Hexagonal La3Al4Ge2 from first principles

La3Al4Ge2 was derived from Y3Al4Ge2 (P-62m) by replacing Y by La.

Method
r2SCAN: meta-GGA DFT (our DFT code), gave the structure
PBEsol: plane-wave DFT (our DFT code), relaxed for itself
SevenNet-l3i5: machine-learned potential, relaxed for itself
LAK: meta-GGA DFT (VASP), relaxed for itself

Computing times, on virtual CPUs of a shared AMD EPYC server
Method | k-points | One run
r2SCAN (our DFT code) | 5×5×7 | 36 s on 1 CPU
PBEsol (our DFT code) | 5×5×7 | 29 s on 1 CPU
SCAN+rVV10 (VASP) | 5×5×7 | not given
LAK (VASP) | 5×5×7 | not given
HSE06 (our DFT code) | 5×5×7 | 55 s on 4 CPUs
SevenNet-l3i5 | n/a | under 1 s on 1 CPU
One run is the wall time to compute the 9-atom cell from scratch, at fixed geometry with those k-points, plus any analysis of its bands, orbitals and charges, which differs between methods.

The density of states is a broadened average over interpolated bands, and can be 20% or more from the value at the Fermi level itself.

Structure
The crystal is hexagonal (P-62m). Its primitive cell in POSCAR format:
La3Al4Ge2
1.0
7.369 0 0
-3.6845 6.3817 0
0 0 4.4201
Al Ge La
4 2 3
Direct
0 0 0
0.7688 0 0.5
0.2312 0.2312 0.5
0 0.7688 0.5
0.3333 0.6667 0.5
0.6667 0.3333 0.5
0.4047 0 0
0.5953 0.5953 0
0 0.4047 0

Stability
At 0 K, r2SCAN finds no imaginary vibration in a supercell of 108 atoms.

Properties
Formation energy (eV/atom): r2SCAN gives −0.637, PBEsol gives −0.607, SevenNet-l3i5 gives −0.634, LAK gives −0.593
Volume per atom (Å³): r2SCAN gives 23.10, PBEsol gives 22.36, SevenNet-l3i5 gives 23.31, LAK gives 23.73
Bulk modulus (GPa): PBEsol gives 73, SevenNet-l3i5 gives 61
Density of states at E_F (states/eV per atom): r2SCAN gives 0.32, PBEsol gives 0.37, LAK gives 0.30
Shear modulus (GPa): PBEsol gives 42, SevenNet-l3i5 gives 18
Debye temperature from elasticity (K): PBEsol gives 322, SevenNet-l3i5 gives 215
Highest phonon at Γ (cm⁻¹): PBEsol gives 287, SevenNet-l3i5 gives 245

It has no band gap in r2SCAN, and the states at the Fermi level are mainly La d and Al p. It has none in HSE06 either. PBEsol in the program GPAW has no result, as it didn't converge within the allowed steps.